Relaxed structures: Cs5CuO2Te

One point defect at a time was put into Cs5CuO2Te: O vacancy; Cu vacancy. The perfect cell has 36 atoms. Its lattice was held, and the atoms relaxed.

Cs5CuO2Te (P4/mmm), relaxed in PBEsol:
{"group": "P4/mmm", "cell": {"a": 5.889, "c": 9.395}, "sites": [["Cs", "1a", 0, 0, 0], ["Cs", "4i", 0, 0.5, 0.2722], ["Cu", "1b", 0, 0, 0.5], ["O", "2g", 0, 0, 0.3101], ["Te", "1c", 0.5, 0.5, 0]]}

Cs5CuO2Te (P4/mmm), relaxed in r2SCAN+D3(BJ):
{"group": "P4/mmm", "cell": {"a": 5.929, "c": 9.491}, "sites": [["Cs", "1a", 0, 0, 0], ["Cs", "4i", 0, 0.5, 0.2744], ["Cu", "1b", 0, 0, 0.5], ["O", "2g", 0, 0, 0.3119], ["Te", "1c", 0.5, 0.5, 0]]}

A neutral O vacancy in Cs5CuO2Te (P4/mmm), 36-atom cell, relaxed in r2SCAN:
{"group": "I4mm", "cell": {"a": 11.944, "c": 19.077}, "sites": [["Cs", "2a", 0, 0, 0.5034], ["Cs", "2a", 0, 0, 0.9924], ["Cs", "4b", 0, 0.5, 0.4959], ["Cs", "8d", 0, 0.2476, 0.3629], ["Cs", "8d", 0, 0.2486, 0.637], ["Cs", "8d", 0, 0.2523, 0.8607], ["Cs", "8d", 0, 0.2612, 0.1351], ["Cu", "2a", 0, 0, 0.2599], ["Cu", "2a", 0, 0, 0.7542], ["Cu", "4b", 0, 0.5, 0.2491], ["O", "2a", 0, 0, 0.3565], ["O", "2a", 0, 0, 0.6609], ["O", "2a", 0, 0, 0.8481], ["O", "4b", 0, 0.5, 0.1551], ["O", "4b", 0, 0.5, 0.3425], ["Te", "8c", 0.248, 0.248, 0.0003]]}

A neutral O vacancy in Cs5CuO2Te (P4/mmm), 36-atom cell, relaxed in PBEsol:
{"group": "I4mm", "cell": {"a": 11.778, "c": 18.791}, "sites": [["Cs", "2a", 0, 0, 0.5034], ["Cs", "2a", 0, 0, 0.993], ["Cs", "4b", 0, 0.5, 0.4962], ["Cs", "8d", 0, 0.2476, 0.3636], ["Cs", "8d", 0, 0.2487, 0.6362], ["Cs", "8d", 0, 0.2522, 0.8618], ["Cs", "8d", 0, 0.2602, 0.1347], ["Cu", "2a", 0, 0, 0.2581], ["Cu", "2a", 0, 0, 0.7544], ["Cu", "4b", 0, 0.5, 0.2488], ["O", "2a", 0, 0, 0.3559], ["O", "2a", 0, 0, 0.6599], ["O", "2a", 0, 0, 0.8496], ["O", "4b", 0, 0.5, 0.1535], ["O", "4b", 0, 0.5, 0.3434], ["Te", "8c", 0.248, 0.248, 0.0004]]}

A neutral O vacancy in Cs5CuO2Te (P4/mmm), 36-atom cell, relaxed in r2SCAN+D3(BJ):
{"group": "I4mm", "cell": {"a": 11.858, "c": 18.983}, "sites": [["Cs", "2a", 0, 0, 0.5031], ["Cs", "2a", 0, 0, 0.9936], ["Cs", "4b", 0, 0.5, 0.4963], ["Cs", "8d", 0, 0.2478, 0.3626], ["Cs", "8d", 0, 0.2486, 0.6372], ["Cs", "8d", 0, 0.2521, 0.8608], ["Cs", "8d", 0, 0.26, 0.1353], ["Cu", "2a", 0, 0, 0.2584], ["Cu", "2a", 0, 0, 0.7545], ["Cu", "4b", 0, 0.5, 0.2489], ["O", "2a", 0, 0, 0.3556], ["O", "2a", 0, 0, 0.6609], ["O", "2a", 0, 0, 0.8488], ["O", "4b", 0, 0.5, 0.1544], ["O", "4b", 0, 0.5, 0.3426], ["Te", "8c", 0.2481, 0.2481, 0.0004]]}

A neutral Cu vacancy in Cs5CuO2Te (P4/mmm), 36-atom cell, spin-polarized, relaxed in r2SCAN:
{"group": "I4/mmm", "cell": {"a": 11.944, "c": 19.077}, "sites": [["Cs", "4d", 0, 0.5, 0.25], ["Cs", "4e", 0, 0, 0.2567], ["Cs", "16n", 0, 0.2362, 0.1123], ["Cs", "16n", 0, 0.2519, 0.3861], ["Cu", "2b", 0, 0, 0.5], ["Cu", "4c", 0, 0.5, 0], ["O", "4e", 0, 0, 0.113], ["O", "4e", 0, 0, 0.4078], ["O", "8g", 0, 0.5, 0.0925], ["Te", "8f", 0.25, 0.25, 0.25]]}

A neutral Cu vacancy in Cs5CuO2Te (P4/mmm), 36-atom cell, spin-polarized, relaxed in PBEsol:
{"group": "I4/mmm", "cell": {"a": 11.778, "c": 18.791}, "sites": [["Cs", "4d", 0, 0.5, 0.25], ["Cs", "4e", 0, 0, 0.2567], ["Cs", "16n", 0, 0.236, 0.1132], ["Cs", "16n", 0, 0.2526, 0.385], ["Cu", "2b", 0, 0, 0.5], ["Cu", "4c", 0, 0.5, 0], ["O", "4e", 0, 0, 0.1133], ["O", "4e", 0, 0, 0.4068], ["O", "8g", 0, 0.5, 0.0938], ["Te", "8f", 0.25, 0.25, 0.25]]}

A neutral Cu vacancy in Cs5CuO2Te (P4/mmm), 36-atom cell, spin-polarized, relaxed in r2SCAN+D3(BJ):
{"group": "I4/mmm", "cell": {"a": 11.858, "c": 18.983}, "sites": [["Cs", "4d", 0, 0.5, 0.25], ["Cs", "4e", 0, 0, 0.2559], ["Cs", "16n", 0, 0.2368, 0.1113], ["Cs", "16n", 0, 0.2518, 0.3861], ["Cu", "2b", 0, 0, 0.5], ["Cu", "4c", 0, 0.5, 0], ["O", "4e", 0, 0, 0.1116], ["O", "4e", 0, 0, 0.4074], ["O", "8g", 0, 0.5, 0.0929], ["Te", "8f", 0.25, 0.25, 0.25]]}
